Cubic LiBiHfTiO6 from first principles

LiBiHfTiO6 was modelled from NaLaHfTiO6 (F-43m) by replacing La by Bi, then replacing Na by Li.

How was it computed?
The geometry is from PBEsol (VASP, 520 eV cutoff) under symmetry constraints. Single-point runs followed with the hybrid HSE03 (VASP). Values from the machine-learned potential MACE-MPA-0+D3(BJ) follow a separate relaxation.

Computing times, on virtual CPUs of a shared Intel Xeon server
Method | k-points | One run
PBEsol (VASP) | 6×6×6 | 56 s on 1 CPU
HSE03 (VASP) | 3×3×3 | 2.1 min on 4 CPUs
MACE-MPA-0+D3(BJ) | n/a | under 1 s on 1 CPU
One run is the wall time to compute the 10-atom cell from scratch, at fixed geometry with those k-points, plus any analysis of its bands, orbitals and charges, which differs between methods.

A machine-learned potential finds that this structure, once disturbed, distorts and gains at least 152 meV per atom. Spin-orbit coupling is left out of the properties listed below, though the crystal holds Bi.

What does the calculation predict?
Property | Method and value
Band gap (eV) | PBEsol gives 1.29, HSE03 gives 2.34
Formation energy (eV/atom) | PBEsol gives −2.492, MACE-MPA-0+D3(BJ) gives −2.609
Volume per atom (Å³) | PBEsol gives 12.32, MACE-MPA-0+D3(BJ) gives 12.55
Highest TO phonon at Γ (cm⁻¹) | PBEsol gives 897, MACE-MPA-0+D3(BJ) gives 891

In PBEsol the gap is nearly direct; the valence edge is mainly O p; the conduction edge is mainly Bi p.

What is known of its stability?
At 0 K, PBEsol finds it unstable, with imaginary vibration at the zone centre (down to 274i cm⁻¹).

Where are the atoms?
The crystal is cubic (F-43m). Its primitive cell in POSCAR format:
LiBiHfTiO6
1.0
0 3.9491 3.9491
3.9491 0 3.9491
3.9491 3.9491 0
O Li Ti Bi Hf
6 1 1 1 1
Direct
0.7435 0.2565 0.2565
0.2565 0.7435 0.7435
0.2565 0.7435 0.2565
0.7435 0.2565 0.7435
0.2565 0.2565 0.7435
0.7435 0.7435 0.2565
0.25 0.25 0.25
0.5 0.5 0.5
0.75 0.75 0.75
0 0 0